Relaxed structures: LaRu4P12

In LaRu4P12, one Ru atom in 8 was replaced by Co or Ir. All runs used one cell of 34 atoms, in which the atoms and the lattice relaxed.

Ir substituting for Ru in LaRu4P12 (Im-3), 1 in 8, relaxed in r2SCAN (VASP):
{"group": "R-3", "cell": {"a": 11.425, "c": 14.013}, "sites": [["Ir", "3a", 0, 0, 0], ["La", "6c", 0, 0, 0.2533], ["P", "18f", 0.0236, 0.8327, 0.5826], ["P", "18f", 0.0237, 0.8317, 0.0842], ["P", "18f", 0.0467, 0.4515, 0.3452], ["P", "18f", 0.0474, 0.4521, 0.8455], ["Ru", "3b", 0, 0, 0.5], ["Ru", "9d", 0, 0.5, 0.5], ["Ru", "9e", 0, 0.5, 0]]}

Ir substituting for Ru in LaRu4P12 (Im-3), 1 in 8, relaxed in PBEsol (VASP):
{"group": "R-3", "cell": {"a": 11.357, "c": 13.928}, "sites": [["Ir", "3a", 0, 0, 0], ["La", "6c", 0, 0, 0.253], ["P", "18f", 0.0224, 0.8326, 0.5825], ["P", "18f", 0.0227, 0.8314, 0.0841], ["P", "18f", 0.0469, 0.451, 0.346], ["P", "18f", 0.0474, 0.4514, 0.8462], ["Ru", "3b", 0, 0, 0.5], ["Ru", "9d", 0, 0.5, 0.5], ["Ru", "9e", 0, 0.5, 0]]}
